Relaxed structures: Cu2AuIn

Hydrostatic pressure was applied to Cu2AuIn. The atoms and the lattice relaxed at each pressure.

Cu2AuIn (F-43m), at 4 GPa, relaxed in PBEsol (VASP):
{"group": "F-43m", "cell": {"a": 6.198}, "sites": [["Au", "4d", 0.25, 0.25, 0.75], ["Cu", "4b", 0, 0, 0.5], ["Cu", "4c", 0.25, 0.25, 0.25], ["In", "4a", 0, 0, 0]]}

Cu2AuIn (F-43m), at 8 GPa, relaxed in PBEsol (VASP):
{"group": "F-43m", "cell": {"a": 6.149}, "sites": [["Au", "4d", 0.25, 0.25, 0.75], ["Cu", "4b", 0, 0, 0.5], ["Cu", "4c", 0.25, 0.25, 0.25], ["In", "4a", 0, 0, 0]]}

Cu2AuIn (F-43m), at 12 GPa, relaxed in PBEsol (VASP):
{"group": "F-43m", "cell": {"a": 6.105}, "sites": [["Au", "4d", 0.25, 0.25, 0.75], ["Cu", "4b", 0, 0, 0.5], ["Cu", "4c", 0.25, 0.25, 0.25], ["In", "4a", 0, 0, 0]]}

Cu2AuIn (F-43m), at 16 GPa, relaxed in PBEsol (VASP):
{"group": "F-43m", "cell": {"a": 6.065}, "sites": [["Au", "4d", 0.25, 0.25, 0.75], ["Cu", "4b", 0, 0, 0.5], ["Cu", "4c", 0.25, 0.25, 0.25], ["In", "4a", 0, 0, 0]]}
